Sc2SnGeSb2Te8 (Pm)

Sc2SnGeSb2Te8 was derived from ScSnSbTe4 (R3m; itself made from SnSb2Te4 by substitution) by replacing 50% of the Sn by Ge in an ordered pattern.

r2SCAN+rVV10: meta-GGA DFT (VASP), gave the structure
G0W0@r2SCAN: many-body GW (VASP), at the r2SCAN+rVV10 geometry
rev-vdW-DF2: plane-wave DFT (VASP), relaxed for itself

Computing times, on virtual CPUs of a shared Intel Xeon server
Method | k-points | One run
r2SCAN+rVV10 (VASP) | 6×4×2 | 4.6 min on 12 CPUs
rev-vdW-DF2 (VASP) | 6×4×2 | 3.1 min on 12 CPUs
LAK (VASP) | 6×4×2 | 20 min on 2 CPUs
TM (VASP) | 6×4×2 | 37 min on 4 CPUs
HSE06 (VASP) | 3×2×1 | 6.7 min on 6 CPUs
sX-LDA (VASP) | 3×2×1 | 9.4 min on 6 CPUs
G0W0@r2SCAN (VASP) | 3×2×1 | 47 min on 16 CPUs
evGW0@r2SCAN (VASP) | 3×2×1 | 38 min on 16 CPUs
One run is the wall time to compute the 14-atom cell from scratch, at fixed geometry with those k-points, plus any analysis of its bands, orbitals and charges, which differs between methods.

The G0W0@r2SCAN gap is rough, as its basis and k-mesh aren't fully converged. Spin-orbit coupling is left out of the properties listed below, though the crystal holds Sb and Te.

Method | Band gap (eV) | Formation energy (eV/atom) | Volume per atom (Å³) | Harmonic-mean electron mass (m_e)
r2SCAN+rVV10 | 0.49 | −0.587 | 30.73 | 0.297
G0W0@r2SCAN | 0.65 | n/a | n/a | n/a
rev-vdW-DF2 | 0.41 | −0.528 | 30.63 | n/a

In r2SCAN+rVV10 the gap is indirect; the valence edge is mainly Te p; the conduction edge is mainly Sb p and Te p. The self-consistent evGW0@r2SCAN in the program VASP gives a band gap of 0.65 eV.

The crystal is monoclinic (Pm). Its primitive cell in extended XYZ format, in Å:
14
Lattice="2.1213 -3.6742 0 6.375 3.6806 -0.005 2.1169 1.2222 13.7731" pbc="T T T"
Sc 4.231 2.443 10.034
Sc 8.495 2.455 9.958
Ge 0.019 0.011 0.114
Sn 6.358 1.221 13.697
Sb 4.263 2.461 3.847
Sb 2.112 -1.23 3.812
Te 6.345 1.214 8.5
Te 2.13 1.23 8.455
Te 4.26 0.01 5.487
Te 6.368 3.676 5.499
Te 6.435 1.266 1.677
Te 2.066 1.193 1.729
Te 4.189 -0.031 11.817
Te 6.41 3.701 11.756